Ga2AlAs3 (C222)

Ga2AlAs3 was modelled from Ga2AlAs3 (I-4m2; itself made from GaAs by substitution) by rearranging the Al and Ga atoms into a pattern of space group C222.

The geometry is from PBE (VASP, 450 eV cutoff) under symmetry constraints. Single-point runs followed with the hybrid PBE0@PBE (GPAW). Values from the machine-learned potential SevenNet-0 follow a separate relaxation.

Computing times, on virtual CPUs of a shared server
Method | k-points | One run
PBE (VASP) | 5×5×5 | not given
r2SCAN+D3(BJ) (GPAW) | 5×5×5 | 3.1 min on 2 CPUs
PBE0@PBE (GPAW) | 3×3×3 | 2.2 min on 2 CPUs
SevenNet-0 | n/a | under 1 s on 1 CPU
One run is the wall time to compute the 12-atom cell from scratch, at fixed geometry with those k-points, plus any analysis of its bands, orbitals and charges, which differs between methods.

The crystal is orthorhombic (C222). Its primitive cell in extended XYZ format, in Å:
12
Lattice="4.0619 4.0619 0 4.0606 -4.0606 0 -2.0309 -2.0309 -8.6155" pbc="T T T"
Al 0 0 -0.002
Al 2.031 2.031 -2.869
Ga 2.03 -2.03 -8.614
Ga 2.03 -2.03 -2.873
Ga 4.061 0.001 -5.744
Ga 0 0 -5.744
As 2.03 0.007 -7.184
As 2.031 -4.067 -7.184
As 4.055 2.032 -4.304
As 4.067 -2.031 -4.304
As 2.025 0.006 -1.436
As 6.097 -0.004 -1.436

Property | Method and value
Band gap (eV) | PBE gives 0.65, PBE0@PBE gives 1.95
Formation energy (eV/atom) | PBE gives −0.393, SevenNet-0 gives −0.404
Volume per atom (Å³) | PBE gives 23.68, SevenNet-0 gives 23.69
Bulk modulus (GPa) | SevenNet-0 gives 61
Harmonic-mean electron mass (m_e) | PBE gives 0.044

In PBE the gap is direct in this ordered cell; the valence edge is mainly As p; the conduction edge is mainly As s and Ga s.

The measured band gap is 1.853 eV at 293 K (Papatryfonos et al., 2021; on samples of about this composition whose sites are disordered), while PBE0@PBE gives 1.95 eV.

At 0 K, SevenNet-0 finds no imaginary vibration in a supercell of 48 atoms.